LaCdSi2 (P-3m1)

LaCdSi2 was modelled from LaAlSi2 (P-3m1) by replacing Al by Cd.

We optimised the atoms and lattice with plane-wave r2SCAN in our DFT code, keeping the symmetry. We then ran RPA@r2SCAN (VASP) on the result. For comparison we relaxed it with the hybrid HSE06 (our DFT code) and PBEsol (our DFT code).

Computing times, on virtual CPUs of a shared AMD EPYC server
Method | k-points | One run
r2SCAN (our DFT code) | 11×11×4 | 60 s on 1 CPU
PBEsol (our DFT code) | 11×11×4 | 34 s on 1 CPU
SCAN (VASP) | 11×11×4 | not given
HSE06 (our DFT code) | 9×9×3 | 47 s on 6 CPUs
RPA@r2SCAN (VASP) | n/a | not given
One run is the wall time to compute the 8-atom cell from scratch, at fixed geometry with those k-points, plus any analysis of its bands, orbitals and charges, which differs between methods. The RPA's time for a cell covers about twenty starts of its program, on the primitive cell and several k-meshes, which count as one run.

The RPA's numerical error is about 5 meV per atom in a crystal with a clear gap and 15 in one without, or at times three times that, so it doesn't resolve smaller differences. HSE06 tends to make a metal's bands too wide and its moments too large, so a GGA is often nearer to measurement. The density of states is a broadened average over interpolated bands, and can be 20% or more from the value at the Fermi level itself.

Trigonal, P-3m1 (No. 164), with a = 4.331 Å, c = 11.479 Å
Cd 2d (1/3, 2/3, 0.4125)
Si 2d (1/3, 2/3, 0.0100), 2d (2/3, 1/3, 0.3430)
La 2c (0, 0, 0.1892)

At 0 K, r2SCAN finds no imaginary vibration at the zone centre.

Formation energy (eV/atom): r2SCAN gives −0.407, HSE06 gives −0.397, PBEsol gives −0.404, RPA@r2SCAN gives −0.322
Volume per atom (Å³): r2SCAN gives 23.31, HSE06 gives 23.15, PBEsol gives 22.36
Bulk modulus (GPa): HSE06 gives 70, PBEsol gives 74
Density of states at E_F (states/eV per atom): r2SCAN gives 0.36, HSE06 gives 0.20, PBEsol gives 0.38
Shear modulus (GPa): HSE06 gives 33, PBEsol gives 27
Debye temperature from elasticity (K): HSE06 gives 284, PBEsol gives 258
Highest phonon at Γ (cm⁻¹): r2SCAN gives 284, HSE06 gives 292, PBEsol gives 294

It has no band gap in r2SCAN, and the states at the Fermi level are mainly Si p and La d. It has none in HSE06 either.